Relaxed structures: PbSiAs2

In PbSiAs2, every Si atom was replaced by Ge or Sn. Each began in the structure of PbSiAs2, and the atoms and the lattice relaxed within its symmetry.

PbSiAs2 (R3m), unstable to distortion according to a learned potential, relaxed in LDA (SIESTA):
{"group": "R3m", "cell": {"a": 3.855, "c": 25.817}, "sites": [["As", "3a", 0, 0, 0.1021], ["As", "3a", 0, 0, 0.6393], ["Pb", "3a", 0, 0, 0.496], ["Si", "3a", 0, 0, 0.0125]]}

PbGeAs2 (R3m), unstable to distortion according to a learned potential, relaxed in r2SCAN+D3(BJ) (VASP):
{"group": "R3m", "cell": {"a": 3.964, "c": 26.662}, "sites": [["As", "3a", 0, 0, 0.1033], ["As", "3a", 0, 0, 0.6408], ["Ge", "3a", 0, 0, 0.0138], ["Pb", "3a", 0, 0, 0.492]]}

PbGeAs2 (R3m), unstable to distortion according to a learned potential, relaxed in rev-vdW-DF2 (VASP):
{"group": "R3m", "cell": {"a": 3.989, "c": 26.613}, "sites": [["As", "3a", 0, 0, 0.3616], ["As", "3a", 0, 0, 0.8959], ["Ge", "3a", 0, 0, 0.9873], ["Pb", "3a", 0, 0, 0.5052]]}

PbGeAs2 (R3m), unstable to distortion according to a learned potential, relaxed in LDA (SIESTA):
{"group": "R3m", "cell": {"a": 3.944, "c": 25.939}, "sites": [["As", "3a", 0, 0, 0.1049], ["As", "3a", 0, 0, 0.6367], ["Ge", "3a", 0, 0, 0.0119], ["Pb", "3a", 0, 0, 0.4965]]}

PbSnAs2 (R3m), unstable to distortion according to a learned potential, relaxed in r2SCAN+D3(BJ) (VASP):
{"group": "R3m", "cell": {"a": 4.142, "c": 27.165}, "sites": [["As", "3a", 0, 0, 0.1079], ["As", "3a", 0, 0, 0.6365], ["Pb", "3a", 0, 0, 0.4926], ["Sn", "3a", 0, 0, 0.013]]}

PbSnAs2 (R3m), unstable to distortion according to a learned potential, relaxed in rev-vdW-DF2 (VASP):
{"group": "R3m", "cell": {"a": 4.186, "c": 26.95}, "sites": [["As", "3a", 0, 0, 0.1091], ["As", "3a", 0, 0, 0.6343], ["Pb", "3a", 0, 0, 0.4944], ["Sn", "3a", 0, 0, 0.0121]]}

PbSnAs2 (R3m), unstable to distortion according to a learned potential, relaxed in LDA (SIESTA):
{"group": "R3m", "cell": {"a": 4.133, "c": 26.24}, "sites": [["As", "3a", 0, 0, 0.3675], ["As", "3a", 0, 0, 0.89], ["Pb", "3a", 0, 0, 0.5038], ["Sn", "3a", 0, 0, 0.9887]]}

PbGeAs2 (R3m), held on the lattice of PbSiAs2, relaxed in r2SCAN+D3(BJ) (VASP):
{"group": "R3m", "cell": {"a": 3.886, "c": 26.469}, "sites": [["As", "3a", 0, 0, 0.1034], ["As", "3a", 0, 0, 0.6391], ["Ge", "3a", 0, 0, 0.0132], ["Pb", "3a", 0, 0, 0.4943]]}

PbGeAs2 (R3m), held on the lattice of PbSiAs2, relaxed in rev-vdW-DF2 (VASP):
{"group": "R3m", "cell": {"a": 3.909, "c": 26.475}, "sites": [["As", "3a", 0, 0, 0.1041], ["As", "3a", 0, 0, 0.6366], ["Ge", "3a", 0, 0, 0.0121], ["Pb", "3a", 0, 0, 0.4973]]}

PbGeAs2 (R3m), held on the lattice of PbSiAs2, relaxed in LDA (SIESTA):
{"group": "R3m", "cell": {"a": 3.86, "c": 25.827}, "sites": [["As", "3a", 0, 0, 0.1047], ["As", "3a", 0, 0, 0.6348], ["Ge", "3a", 0, 0, 0.0112], ["Pb", "3a", 0, 0, 0.4992]]}
